Relaxed structures: ZrNbSe4

In ZrNbSe4, a fraction x of the Nb atoms was replaced by Hf. Every composition used one cell of 12 atoms with 2 of these sites, and the atoms and the lattice relaxed.

ZrNbSe4 (P2/m), relaxed in vdW-DF (SIESTA):
{"group": "P2/m", "cell": {"a": 6.451, "b": 3.709, "c": 6.543, "beta": 90.28}, "sites": [["Nb", "1e", 0.5, 0.5, 0], ["Se", "2m", 0.3405, 0, 0.2493], ["Se", "2n", 0.1734, 0.5, 0.7482], ["Zr", "1a", 0, 0, 0]]}

Zr2HfNbSe8 (C2/m), relaxed in rVV10 (our DFT code):
{"group": "C2/m", "cell": {"a": 12.403, "b": 7.475, "c": 8.961, "beta": 133.76}, "sites": [["Hf", "2c", 0, 0, 0.5], ["Nb", "2d", 0, 0.5, 0.5], ["Se", "4i", 0.2031, 0.5, 0.1691], ["Se", "4i", 0.2062, 0, 0.1745], ["Se", "8j", 0.0493, 0.2541, 0.3384], ["Zr", "4e", 0.25, 0.25, 0]]}

Zr2HfNbSe8 (C2/m), relaxed in vdW-DF (SIESTA):
{"group": "C2/m", "cell": {"a": 13.035, "b": 7.567, "c": 9.237, "beta": 134.84}, "sites": [["Hf", "2c", 0, 0, 0.5], ["Nb", "2d", 0, 0.5, 0.5], ["Se", "4i", 0.2106, 0.5, 0.1698], ["Se", "4i", 0.2131, 0, 0.1742], ["Se", "8j", 0.0423, 0.2533, 0.3384], ["Zr", "4e", 0.25, 0.25, 0]]}

ZrHfSe4 (P2/m), relaxed in rVV10 (our DFT code):
{"group": "P2/m", "cell": {"a": 6.189, "b": 3.807, "c": 6.595, "beta": 90.01}, "sites": [["Hf", "1f", 0, 0.5, 0.5], ["Se", "2m", 0.2569, 0, 0.6646], ["Se", "2n", 0.2579, 0.5, 0.1689], ["Zr", "1a", 0, 0, 0]]}
